Crystal record: TaNbW2O8 (Pm)

The starting structure is that of NbO2 (P4_2/mnm), with 1/2 of the Nb replaced by W and 1/4 of the Nb replaced by Ta in one ordered arrangement.

r2SCAN: meta-GGA DFT (our DFT code), gave the structure
PBEsol: plane-wave DFT (our DFT code), relaxed for itself
LDA: plane-wave DFT (VASP), at the r2SCAN geometry

Computing times, on virtual CPUs of a shared Intel Xeon (Granite Rapids) server
Method | k-points | One run
r2SCAN (our DFT code) | 7×12×3 | 2.3 min on 2 CPUs
r2SCAN (VASP) | 7×12×3 | not given
PBEsol (our DFT code) | 7×12×3 | 2.5 min on 1 CPU
LDA (VASP) | 7×12×3 | not given
r2SCAN (our DFT code, second run) | 7×12×3 | 89 s on 1 CPU
One run is the wall time to compute the 12-atom cell from scratch, at fixed geometry with those k-points, plus any analysis of its bands, orbitals and charges, which differs between methods.

A machine-learned potential finds that this structure, once disturbed, distorts and gains at least 14 meV per atom. The density of states is a broadened average over interpolated bands, and can be 20% or more from the value at the Fermi level itself. The k-mesh alone can make changes of about 3% in the density of states, so its trend here is hardly resolved.

The crystal is monoclinic (Pm). Its primitive cell in extended XYZ format, in Å:
12
Lattice="0.0024 0 -4.9644 0 -2.7678 0 -9.9383 0 0.0073" pbc="T T T"
O -3.596 0 -3.576
O -1.052 -1.384 -3.904
O -1.397 0 -1.407
O -3.924 -1.384 -1.061
O -8.509 0 -3.545
O -6.05 -1.384 -3.853
O -6.381 0 -1.374
O -8.826 -1.384 -1.072
Nb -2.502 -1.384 -2.485
Ta -9.933 0 -0.01
W -7.434 -1.384 -2.49
W -4.984 0 0.001

Property | r2SCAN | PBEsol | LDA
Formation energy (eV/atom) | −2.373 | −2.269 | n/a
Volume per atom (Å³) | 11.38 | 11.30 | n/a
Density of states within 0.4 eV of E_F (states/eV per atom) | 0.36 | 0.40 | 0.40

It has no band gap in r2SCAN, and the states at the Fermi level are mainly W d and Nb d. The machine-learned potential MACE-MPA-0 has no result, as it relaxes the parent to another structure.